W2MoCrN4 (P3m1)

The starting structure is that of MoN (P6_3/mmc), with 1/2 of the Mo replaced by W and 1/4 of the Mo replaced by Cr in one ordered arrangement.

PBE: plane-wave DFT (VASP), gave the structure
SevenNet-0: machine-learned potential, relaxed for itself

Computing times, on virtual CPUs of a shared server
Method | k-points | One run
PBE (VASP) | 16×16×4 | 3.2 min on 1 CPU
revTPSS (VASP) | 16×16×4 | 5.4 min on 2 CPUs
SevenNet-0 | n/a | under 1 s on 1 CPU
One run is the wall time to compute the 8-atom cell from scratch, at fixed geometry with those k-points, plus any analysis of its bands, orbitals and charges, which differs between methods.

The properties listed below are for a state without spin. A further run found that under PBEsol, which tends to favour moments less than PBE does, a magnetic state lies lower, so the missing moment very likely comes from the set-up. The density of states is a broadened average over interpolated bands, and can be 20% or more from the value at the Fermi level itself. The k-mesh alone can make changes of about 3% in the density of states, so its trend here is hardly resolved.

data_W2MoCrN4
_symmetry_space_group_name_H-M 'P3m1'
_symmetry_Int_Tables_number 156
_cell_length_a 2.843
_cell_length_b 2.843
_cell_length_c 11.177
_cell_angle_alpha 90
_cell_angle_beta 90
_cell_angle_gamma 120
loop_
_atom_site_label
_atom_site_fract_x
_atom_site_fract_y
_atom_site_fract_z
N1 0.3333 0.6667 0.6362
N2 0.6667 0.3333 0.3661
N3 0.6667 0.3333 0.114
N4 0.3333 0.6667 0.8816
Cr1 0 0 0.0039
Mo1 0 0 0.2394
W1 0 0 0.7606
W2 0 0 0.4983

Method | Formation energy (eV/atom) | Volume per atom (Å³) | Density of states at E_F (states/eV per atom)
PBE | −0.334 | 9.78 | 0.47
SevenNet-0 | −0.386 | 10.01 | n/a

It has no band gap in PBE, and the states at the Fermi level are mainly Cr d and W d.

At 0 K, SevenNet-0 finds it unstable against strain.